Relaxed structures: LiBr

The crystal structure of LiBr was changed from rocksalt to P63/mmc, CsCl type, wurtzite or zinc blende. The composition was held, and the atoms and the lattice relaxed within each structure's symmetry.

LiBr (P63/mmc), relaxed in PBEsol (VASP):
{"group": "P6_3/mmc", "cell": {"a": 3.792, "c": 6.342}, "sites": [["Br", "2c", "1/3", "2/3", 0.25], ["Li", "2a", 0, 0, 0]]}
